Relaxed structures: AuAlTe2

Biaxial strain was applied to AuAlTe2 in the (0001) plane. Positive strain is tensile. Indices refer to the conventional cell of the ordered crystal (P3m1). The atoms and the rest of the lattice relaxed, so that the only stress is the imposed one.

AuAlTe2 (P3m1), -1.2% biaxial strain in the (0001) plane, relaxed in PBEsol:
{"group": "P3m1", "cell": {"a": 4.375, "c": 7.19}, "sites": [["Al", "1a", 0, 0, 0.02], ["Au", "1b", "1/3", "2/3", 0.4835], ["Te", "1a", 0, 0, 0.3778], ["Te", "1b", "1/3", "2/3", 0.8687]]}

AuAlTe2 (P3m1), -2.4% biaxial strain in the (0001) plane, relaxed in PBEsol:
{"group": "P3m1", "cell": {"a": 4.321, "c": 7.266}, "sites": [["Al", "1a", 0, 0, 0.0197], ["Au", "1b", "1/3", "2/3", 0.4912], ["Te", "1a", 0, 0, 0.3725], ["Te", "1b", "1/3", "2/3", 0.8666]]}

AuAlTe2 (P3m1), -3.6% biaxial strain in the (0001) plane, relaxed in PBEsol:
{"group": "P3m1", "cell": {"a": 4.268, "c": 7.348}, "sites": [["Al", "1a", 0, 0, 0.9801], ["Au", "1b", "1/3", "2/3", 0.5021], ["Te", "1a", 0, 0, 0.6323], ["Te", "1b", "1/3", "2/3", 0.1355]]}

AuAlTe2 (P3m1), -3.6% biaxial strain in the (0001) plane, other dimensions held, relaxed in PBEsol:
{"group": "P3m1", "cell": {"a": 4.268, "c": 7.121}, "sites": [["Al", "1a", 0, 0, 0.9827], ["Au", "1b", "1/3", "2/3", 0.5069], ["Te", "1a", 0, 0, 0.6281], ["Te", "1b", "1/3", "2/3", 0.1323]]}
